Relaxed structures: Mg15AlPt8

A second Al atom was put on Mg sites at different distances from the first, in Al-doped Mg2Pt. All runs used one cell of 24 atoms, in which the atoms and the lattice relaxed.

Mg15AlPt8 (Imm2), relaxed in r2SCAN:
{"group": "Imm2", "cell": {"a": 8.863, "b": 11.234, "c": 8.969}, "sites": [["Al", "2a", 0, 0, 0.7966], ["Mg", "2a", 0, 0, 0.1734], ["Mg", "2b", 0, 0.5, 0.1856], ["Mg", "2b", 0, 0.5, 0.8204], ["Mg", "4c", 0.1821, 0, 0.4982], ["Mg", "4c", 0.1837, 0.5, 0.5014], ["Mg", "4d", 0, 0.2515, 0.3171], ["Mg", "4d", 0, 0.2532, 0.6817], ["Mg", "8e", 0.1825, 0.2515, 0.0028], ["Pt", "8e", 0.2406, 0.1238, 0.753], ["Pt", "8e", 0.2493, 0.1253, 0.251]]}

Mg15AlPt8 (Imm2), relaxed in PBEsol:
{"group": "Imm2", "cell": {"a": 8.863, "b": 11.159, "c": 8.974}, "sites": [["Al", "2a", 0, 0, 0.7993], ["Mg", "2a", 0, 0, 0.1708], ["Mg", "2b", 0, 0.5, 0.1849], ["Mg", "2b", 0, 0.5, 0.822], ["Mg", "4c", 0.1806, 0, 0.4983], ["Mg", "4c", 0.1827, 0.5, 0.5015], ["Mg", "4d", 0, 0.2514, 0.3184], ["Mg", "4d", 0, 0.2535, 0.6801], ["Mg", "8e", 0.181, 0.2514, 0.0026], ["Pt", "8e", 0.2407, 0.124, 0.7529], ["Pt", "8e", 0.2493, 0.1252, 0.2511]]}

Mg15AlPt8 (Imm2), relaxed in r2SCAN+D3(BJ):
{"group": "Imm2", "cell": {"a": 8.797, "b": 11.161, "c": 8.892}, "sites": [["Al", "2a", 0, 0, 0.8005], ["Mg", "2a", 0, 0, 0.1696], ["Mg", "2b", 0, 0.5, 0.1833], ["Mg", "2b", 0, 0.5, 0.8226], ["Mg", "4c", 0.1798, 0, 0.4984], ["Mg", "4c", 0.1813, 0.5, 0.5014], ["Mg", "4d", 0, 0.2515, 0.3193], ["Mg", "4d", 0, 0.2533, 0.6792], ["Mg", "8e", 0.1802, 0.2515, 0.0028], ["Pt", "8e", 0.2409, 0.124, 0.753], ["Pt", "8e", 0.2492, 0.1252, 0.2511]]}

Mg7AlPt4 (C2/m), close pair, relaxed in r2SCAN:
{"group": "C2/m", "cell": {"a": 14.349, "b": 8.814, "c": 8.984, "beta": 128.71}, "sites": [["Al", "4i", 0.1284, 0, 0.0813], ["Mg", "4i", 0.1219, 0.5, 0.5503], ["Mg", "4i", 0.1241, 0.5, 0.1884], ["Mg", "4i", 0.1266, 0, 0.7027], ["Mg", "8j", 0.1235, 0.3167, 0.8747], ["Mg", "8j", 0.1264, 0.1816, 0.3811], ["Pt", "4g", 0, 0.2327, 0], ["Pt", "4h", 0, 0.2487, 0.5], ["Pt", "8j", 0.2484, 0.2417, 0.2466]]}

Mg7AlPt4 (C2/m), close pair, relaxed in PBEsol:
{"group": "C2/m", "cell": {"a": 14.294, "b": 8.808, "c": 8.986, "beta": 128.92}, "sites": [["Al", "4i", 0.1287, 0, 0.5784], ["Mg", "4i", 0.1215, 0.5, 0.0479], ["Mg", "4i", 0.1243, 0.5, 0.6894], ["Mg", "4i", 0.1264, 0, 0.2055], ["Mg", "8j", 0.1236, 0.3183, 0.3747], ["Mg", "8j", 0.1263, 0.1797, 0.8807], ["Pt", "4g", 0, 0.2485, 0], ["Pt", "4h", 0, 0.233, 0.5], ["Pt", "8j", 0.2486, 0.2419, 0.7469]]}

Mg7AlPt4 (C2), middle pair, relaxed in r2SCAN:
{"group": "C2", "cell": {"a": 11.197, "b": 12.516, "c": 8.418, "beta": 131.43}, "sites": [["Al", "4c", 0.2307, 0.4745, 0.2069], ["Mg", "4c", 0.0321, 0.7811, 0.8176], ["Mg", "4c", 0.0322, 0.5338, 0.3203], ["Mg", "4c", 0.0365, 0.036, 0.3173], ["Mg", "4c", 0.0418, 0.2883, 0.8309], ["Mg", "4c", 0.2149, 0.963, 0.182], ["Mg", "4c", 0.2167, 0.716, 0.6859], ["Mg", "4c", 0.2168, 0.2165, 0.6803], ["Pt", "2a", 0, 0.1246, 0], ["Pt", "2a", 0, 0.6114, 0], ["Pt", "2b", 0, 0.3733, 0.5], ["Pt", "2b", 0, 0.8809, 0.5], ["Pt", "4c", 0.246, 0.3773, 0.4889], ["Pt", "4c", 0.2478, 0.1187, 0.9921]]}

Mg7AlPt4 (C2), middle pair, relaxed in PBEsol:
{"group": "C2", "cell": {"a": 11.12, "b": 12.519, "c": 8.392, "beta": 131.25}, "sites": [["Al", "4c", 0.2289, 0.223, 0.2035], ["Mg", "4c", 0.0325, 0.2844, 0.3216], ["Mg", "4c", 0.0327, 0.5317, 0.8185], ["Mg", "4c", 0.0378, 0.7869, 0.3194], ["Mg", "4c", 0.043, 0.0398, 0.8337], ["Mg", "4c", 0.2139, 0.7121, 0.18], ["Mg", "4c", 0.2159, 0.9656, 0.6789], ["Mg", "4c", 0.2162, 0.4653, 0.6845], ["Pt", "2a", 0, 0.3618, 0], ["Pt", "2a", 0, 0.8746, 0], ["Pt", "2b", 0, 0.1231, 0.5], ["Pt", "2b", 0, 0.6308, 0.5], ["Pt", "4c", 0.2459, 0.1272, 0.4891], ["Pt", "4c", 0.2476, 0.8688, 0.9921]]}

Mg7AlPt4 (Imma), far pair, relaxed in r2SCAN:
{"group": "Imma", "cell": {"a": 8.793, "b": 11.202, "c": 8.979}, "sites": [["Al", "4e", 0, 0.25, 0.2051], ["Mg", "4e", 0, 0.25, 0.8291], ["Mg", "8f", 0.182, 0, 0], ["Mg", "8h", 0, 0.0002, 0.6828], ["Mg", "8i", 0.1823, 0.25, 0.5033], ["Pt", "8g", 0.25, 0.1243, 0.75], ["Pt", "8g", 0.25, 0.1276, 0.25]]}

Mg7AlPt4 (Imma), far pair, relaxed in PBEsol:
{"group": "Imma", "cell": {"a": 8.788, "b": 11.126, "c": 8.983}, "sites": [["Al", "4e", 0, 0.25, 0.2024], ["Mg", "4e", 0, 0.25, 0.8321], ["Mg", "8f", 0.1802, 0, 0], ["Mg", "8h", 0, 0.0007, 0.681], ["Mg", "8i", 0.1808, 0.25, 0.5031], ["Pt", "8g", 0.25, 0.1245, 0.75], ["Pt", "8g", 0.25, 0.1274, 0.25]]}

Mg7AlPt4 (Imma), far pair, relaxed in r2SCAN+D3(BJ):
{"group": "Imma", "cell": {"a": 8.732, "b": 11.127, "c": 8.901}, "sites": [["Al", "4e", 0, 0.25, 0.2016], ["Mg", "4e", 0, 0.25, 0.8326], ["Mg", "8f", 0.1796, 0, 0], ["Mg", "8h", 0, 0.0005, 0.6804], ["Mg", "8i", 0.18, 0.25, 0.503], ["Pt", "8g", 0.25, 0.1245, 0.75], ["Pt", "8g", 0.25, 0.1273, 0.25]]}
